Relaxed structures: Hf2Zr2Al3

In Hf2Zr2Al3, every Zr atom was replaced by Ti, Nb or Ta. Each began in the structure of Hf2Zr2Al3, and the atoms and the lattice relaxed within its symmetry.

Hf2Zr2Al3 (P6/mmm), relaxed in BLYP (Quantum ESPRESSO):
{"group": "P6/mmm", "cell": {"a": 5.465, "c": 5.493}, "sites": [["Al", "3g", 0, 0.5, 0.5], ["Hf", "2e", 0, 0, 0.2425], ["Zr", "2c", "1/3", "2/3", 0]]}

Hf2Zr2Al3 (P6/mmm), relaxed in SCAN (VASP):
{"group": "P6/mmm", "cell": {"a": 5.377, "c": 5.362}, "sites": [["Al", "3g", 0, 0.5, 0.5], ["Hf", "2e", 0, 0, 0.2419], ["Zr", "2c", "1/3", "2/3", 0]]}

Hf2Zr2Al3 (P6/mmm), relaxed in mBEEF (VASP):
{"group": "P6/mmm", "cell": {"a": 5.372, "c": 5.345}, "sites": [["Al", "3g", 0, 0.5, 0.5], ["Hf", "2e", 0, 0, 0.2423], ["Zr", "2c", "1/3", "2/3", 0]]}

Hf2Zr2Al3 (P6/mmm), relaxed in HSE06 (our DFT code):
{"group": "P6/mmm", "cell": {"a": 5.381, "c": 5.451}, "sites": [["Al", "3g", 0, 0.5, 0.5], ["Hf", "2e", 0, 0, 0.2413], ["Zr", "2c", "1/3", "2/3", 0]]}

Hf2Zr2Al3 (P6/mmm), relaxed in HISS (our DFT code):
{"group": "P6/mmm", "cell": {"a": 5.371, "c": 5.46}, "sites": [["Al", "3g", 0, 0.5, 0.5], ["Hf", "2e", 0, 0, 0.2407], ["Zr", "2c", "1/3", "2/3", 0]]}

Hf2Zr2Al3 (P6/mmm), relaxed in LDA (SIESTA):
{"group": "P6/mmm", "cell": {"a": 5.294, "c": 5.313}, "sites": [["Al", "3g", 0, 0.5, 0.5], ["Hf", "2e", 0, 0, 0.2427], ["Zr", "2c", "1/3", "2/3", 0]]}

Hf2Ti2Al3 (P6/mmm), relaxed in PBEsol (our DFT code):
{"group": "P6/mmm", "cell": {"a": 5.212, "c": 5.219}, "sites": [["Al", "3g", 0, 0.5, 0.5], ["Hf", "2e", 0, 0, 0.2404], ["Ti", "2c", "1/3", "2/3", 0]]}

Hf2Ti2Al3 (P6/mmm), relaxed in BLYP (Quantum ESPRESSO):
{"group": "P6/mmm", "cell": {"a": 5.314, "c": 5.35}, "sites": [["Al", "3g", 0, 0.5, 0.5], ["Hf", "2e", 0, 0, 0.2408], ["Ti", "2c", "1/3", "2/3", 0]]}

Hf2Ti2Al3 (P6/mmm), relaxed in SCAN (VASP):
{"group": "P6/mmm", "cell": {"a": 5.228, "c": 5.201}, "sites": [["Al", "3g", 0, 0.5, 0.5], ["Hf", "2e", 0, 0, 0.2399], ["Ti", "2c", "1/3", "2/3", 0]]}

Hf2Ti2Al3 (P6/mmm), relaxed in mBEEF (VASP):
{"group": "P6/mmm", "cell": {"a": 5.219, "c": 5.201}, "sites": [["Al", "3g", 0, 0.5, 0.5], ["Hf", "2e", 0, 0, 0.2404], ["Ti", "2c", "1/3", "2/3", 0]]}

Hf2Ti2Al3 (P6/mmm), relaxed in HSE06 (our DFT code):
{"group": "P6/mmm", "cell": {"a": 5.217, "c": 5.31}, "sites": [["Al", "3g", 0, 0.5, 0.5], ["Hf", "2e", 0, 0, 0.239], ["Ti", "2c", "1/3", "2/3", 0]]}

Hf2Ti2Al3 (P6/mmm), relaxed in HISS (our DFT code):
{"group": "P6/mmm", "cell": {"a": 5.196, "c": 5.316}, "sites": [["Al", "3g", 0, 0.5, 0.5], ["Hf", "2e", 0, 0, 0.2383], ["Ti", "2c", "1/3", "2/3", 0]]}

Hf2Nb2Al3 (P6/mmm), relaxed in PBEsol (our DFT code):
{"group": "P6/mmm", "cell": {"a": 5.227, "c": 5.191}, "sites": [["Al", "3g", 0, 0.5, 0.5], ["Hf", "2e", 0, 0, 0.2392], ["Nb", "2c", "1/3", "2/3", 0]]}

Hf2Nb2Al3 (P6/mmm), relaxed in BLYP (Quantum ESPRESSO):
{"group": "P6/mmm", "cell": {"a": 5.34, "c": 5.314}, "sites": [["Al", "3g", 0, 0.5, 0.5], ["Hf", "2e", 0, 0, 0.2405], ["Nb", "2c", "1/3", "2/3", 0]]}

Hf2Nb2Al3 (P6/mmm), relaxed in SCAN (VASP):
{"group": "P6/mmm", "cell": {"a": 5.261, "c": 5.157}, "sites": [["Al", "3g", 0, 0.5, 0.5], ["Hf", "2e", 0, 0, 0.2395], ["Nb", "2c", "1/3", "2/3", 0]]}

Hf2Nb2Al3 (P6/mmm), relaxed in mBEEF (VASP):
{"group": "P6/mmm", "cell": {"a": 5.248, "c": 5.131}, "sites": [["Al", "3g", 0, 0.5, 0.5], ["Hf", "2e", 0, 0, 0.2398], ["Nb", "2c", "1/3", "2/3", 0]]}

Hf2Nb2Al3 (P6/mmm), relaxed in HSE06 (our DFT code):
{"group": "P6/mmm", "cell": {"a": 5.252, "c": 5.238}, "sites": [["Al", "3g", 0, 0.5, 0.5], ["Hf", "2e", 0, 0, 0.2381], ["Nb", "2c", "1/3", "2/3", 0]]}

Hf2Nb2Al3 (P6/mmm), relaxed in HISS (our DFT code):
{"group": "P6/mmm", "cell": {"a": 5.238, "c": 5.235}, "sites": [["Al", "3g", 0, 0.5, 0.5], ["Hf", "2e", 0, 0, 0.2374], ["Nb", "2c", "1/3", "2/3", 0]]}

Hf2Ta2Al3 (P6/mmm), relaxed in PBEsol (our DFT code):
{"group": "P6/mmm", "cell": {"a": 5.195, "c": 5.2}, "sites": [["Al", "3g", 0, 0.5, 0.5], ["Hf", "2e", 0, 0, 0.2377], ["Ta", "2c", "1/3", "2/3", 0]]}

Hf2Ta2Al3 (P6/mmm), relaxed in BLYP (Quantum ESPRESSO):
{"group": "P6/mmm", "cell": {"a": 5.297, "c": 5.332}, "sites": [["Al", "3g", 0, 0.5, 0.5], ["Hf", "2e", 0, 0, 0.2388], ["Ta", "2c", "1/3", "2/3", 0]]}

Hf2Ta2Al3 (P6/mmm), relaxed in SCAN (VASP):
{"group": "P6/mmm", "cell": {"a": 5.203, "c": 5.168}, "sites": [["Al", "3g", 0, 0.5, 0.5], ["Hf", "2e", 0, 0, 0.2375], ["Ta", "2c", "1/3", "2/3", 0]]}

Hf2Ta2Al3 (P6/mmm), relaxed in mBEEF (VASP):
{"group": "P6/mmm", "cell": {"a": 5.192, "c": 5.153}, "sites": [["Al", "3g", 0, 0.5, 0.5], ["Hf", "2e", 0, 0, 0.2377], ["Ta", "2c", "1/3", "2/3", 0]]}

Hf2Ta2Al3 (P6/mmm), relaxed in HSE06 (our DFT code):
{"group": "P6/mmm", "cell": {"a": 5.213, "c": 5.275}, "sites": [["Al", "3g", 0, 0.5, 0.5], ["Hf", "2e", 0, 0, 0.237], ["Ta", "2c", "1/3", "2/3", 0]]}

Hf2Ta2Al3 (P6/mmm), relaxed in HISS (our DFT code):
{"group": "P6/mmm", "cell": {"a": 5.197, "c": 5.274}, "sites": [["Al", "3g", 0, 0.5, 0.5], ["Hf", "2e", 0, 0, 0.2364], ["Ta", "2c", "1/3", "2/3", 0]]}

Hf2Ta2Al3 (P6/mmm), relaxed in LDA (SIESTA):
{"group": "P6/mmm", "cell": {"a": 5.15, "c": 5.13}, "sites": [["Al", "3g", 0, 0.5, 0.5], ["Hf", "2e", 0, 0, 0.2377], ["Ta", "2c", "1/3", "2/3", 0]]}

Hf2Nb2Al3 (P6/mmm), held on the lattice of Hf2Zr2Al3, relaxed in r2SCAN (our DFT code):
{"group": "P6/mmm", "cell": {"a": 5.384, "c": 5.42}, "sites": [["Al", "3g", 0, 0.5, 0.5], ["Hf", "2e", 0, 0, 0.2397], ["Nb", "2c", "1/3", "2/3", 0]]}

Hf2Nb2Al3 (P6/mmm), held on the lattice of Hf2Zr2Al3, relaxed in PBEsol (our DFT code):
{"group": "P6/mmm", "cell": {"a": 5.346, "c": 5.373}, "sites": [["Al", "3g", 0, 0.5, 0.5], ["Hf", "2e", 0, 0, 0.2398], ["Nb", "2c", "1/3", "2/3", 0]]}

Hf2Nb2Al3 (P6/mmm), held on the lattice of Hf2Zr2Al3, relaxed in BLYP (Quantum ESPRESSO):
{"group": "P6/mmm", "cell": {"a": 5.464, "c": 5.494}, "sites": [["Al", "3g", 0, 0.5, 0.5], ["Hf", "2e", 0, 0, 0.241], ["Nb", "2c", "1/3", "2/3", 0]]}

Hf2Nb2Al3 (P6/mmm), held on the lattice of Hf2Zr2Al3, relaxed in SCAN (VASP):
{"group": "P6/mmm", "cell": {"a": 5.377, "c": 5.362}, "sites": [["Al", "3g", 0, 0.5, 0.5], ["Hf", "2e", 0, 0, 0.2401], ["Nb", "2c", "1/3", "2/3", 0]]}

Hf2Nb2Al3 (P6/mmm), held on the lattice of Hf2Zr2Al3, relaxed in mBEEF (VASP):
{"group": "P6/mmm", "cell": {"a": 5.372, "c": 5.345}, "sites": [["Al", "3g", 0, 0.5, 0.5], ["Hf", "2e", 0, 0, 0.2404], ["Nb", "2c", "1/3", "2/3", 0]]}

Hf2Nb2Al3 (P6/mmm), held on the lattice of Hf2Zr2Al3, relaxed in HSE06 (our DFT code):
{"group": "P6/mmm", "cell": {"a": 5.381, "c": 5.45}, "sites": [["Al", "3g", 0, 0.5, 0.5], ["Hf", "2e", 0, 0, 0.2391], ["Nb", "2c", "1/3", "2/3", 0]]}

Hf2Nb2Al3 (P6/mmm), held on the lattice of Hf2Zr2Al3, relaxed in HISS (our DFT code):
{"group": "P6/mmm", "cell": {"a": 5.372, "c": 5.458}, "sites": [["Al", "3g", 0, 0.5, 0.5], ["Hf", "2e", 0, 0, 0.2387], ["Nb", "2c", "1/3", "2/3", 0]]}
